Relaxed structures: HfO2

In HfO2, every Hf atom was replaced by Ti or Sn. Each began in the structure of HfO2, and the atoms and the lattice relaxed within its symmetry.

HfO2 (C2/m), relaxed in HSE06 (our DFT code):
{"group": "C2/m", "cell": {"a": 6.095, "b": 8.858, "c": 5.69, "beta": 121.38}, "sites": [["Hf", "2a", 0, 0, 0], ["Hf", "4h", 0, 0.1825, 0.5], ["O", "4i", 0.1735, 0, 0.7689], ["O", "8j", 0.2039, 0.1703, 0.2869]]}

HfO2 (C2/m), relaxed in TPSSh (VASP):
{"group": "C2/m", "cell": {"a": 6.081, "b": 8.839, "c": 5.67, "beta": 121.14}, "sites": [["Hf", "2a", 0, 0, 0], ["Hf", "4h", 0, 0.1824, 0.5], ["O", "4i", 0.1746, 0, 0.7687], ["O", "8j", 0.2041, 0.1702, 0.2864]]}

HfO2 (C2/m), relaxed in AM05 (SIESTA):
{"group": "C2/m", "cell": {"a": 6.059, "b": 8.822, "c": 5.651, "beta": 121.06}, "sites": [["Hf", "2a", 0, 0, 0], ["Hf", "4h", 0, 0.1821, 0.5], ["O", "4i", 0.1762, 0, 0.7694], ["O", "8j", 0.2042, 0.1704, 0.2858]]}

TiO2 (C2/m), relaxed in HSE06 (our DFT code):
{"group": "C2/m", "cell": {"a": 5.573, "b": 8.252, "c": 5.217, "beta": 119.45}, "sites": [["O", "4i", 0.1833, 0, 0.7699], ["O", "8j", 0.2109, 0.1701, 0.2825], ["Ti", "2a", 0, 0, 0], ["Ti", "4h", 0, 0.1818, 0.5]]}

TiO2 (C2/m), relaxed in PBEsol (our DFT code):
{"group": "C2/m", "cell": {"a": 5.547, "b": 8.266, "c": 5.199, "beta": 119.02}, "sites": [["O", "4i", 0.1871, 0, 0.7698], ["O", "8j", 0.2123, 0.1698, 0.2807], ["Ti", "2a", 0, 0, 0], ["Ti", "4h", 0, 0.1812, 0.5]]}

TiO2 (C2/m), relaxed in TPSSh (VASP):
{"group": "C2/m", "cell": {"a": 5.6, "b": 8.311, "c": 5.239, "beta": 119.16}, "sites": [["O", "4i", 0.1855, 0, 0.7692], ["O", "8j", 0.211, 0.1697, 0.2816], ["Ti", "2a", 0, 0, 0], ["Ti", "4h", 0, 0.1814, 0.5]]}

SnO2 (C2/m), relaxed in TPSSh (VASP):
{"group": "C2/m", "cell": {"a": 5.985, "b": 8.888, "c": 5.62, "beta": 120.54}, "sites": [["O", "4i", 0.187, 0, 0.7751], ["O", "8j", 0.204, 0.1691, 0.2874], ["Sn", "2a", 0, 0, 0], ["Sn", "4h", 0, 0.1808, 0.5]]}

SnO2 (C2/m), relaxed in AM05 (SIESTA):
{"group": "C2/m", "cell": {"a": 6.031, "b": 8.988, "c": 5.663, "beta": 120.31}, "sites": [["O", "4i", 0.1908, 0, 0.7777], ["O", "8j", 0.202, 0.17, 0.2868], ["Sn", "2a", 0, 0, 0], ["Sn", "4h", 0, 0.1801, 0.5]]}

TiO2 (C2/m), held on the lattice of HfO2, relaxed in HSE06 (our DFT code):
{"group": "C2/m", "cell": {"a": 6.095, "b": 8.858, "c": 5.69, "beta": 121.39}, "sites": [["O", "4i", 0.1318, 0, 0.7617], ["O", "8j", 0.217, 0.178, 0.2938], ["Ti", "2a", 0, 0, 0], ["Ti", "4h", 0, 0.1896, 0.5]]}

TiO2 (C2/m), held on the lattice of HfO2, relaxed in PBEsol (our DFT code):
{"group": "C2/m", "cell": {"a": 6.057, "b": 8.838, "c": 5.658, "beta": 121.11}, "sites": [["O", "4i", 0.1386, 0, 0.7609], ["O", "8j", 0.2135, 0.1764, 0.2923], ["Ti", "2a", 0, 0, 0], ["Ti", "4h", 0, 0.187, 0.5]]}

TiO2 (C2/m), held on the lattice of HfO2, relaxed in r2SCAN (our DFT code):
{"group": "C2/m", "cell": {"a": 6.068, "b": 8.866, "c": 5.678, "beta": 121.26}, "sites": [["O", "4i", 0.139, 0, 0.762], ["O", "8j", 0.2141, 0.1765, 0.2924], ["Ti", "2a", 0, 0, 0], ["Ti", "4h", 0, 0.1874, 0.5]]}

TiO2 (C2/m), held on the lattice of HfO2, relaxed in TPSSh (VASP):
{"group": "C2/m", "cell": {"a": 6.081, "b": 8.839, "c": 5.67, "beta": 121.14}, "sites": [["O", "4i", 0.1429, 0, 0.7609], ["O", "8j", 0.21, 0.1749, 0.2926], ["Ti", "2a", 0, 0, 0], ["Ti", "4h", 0, 0.1854, 0.5]]}
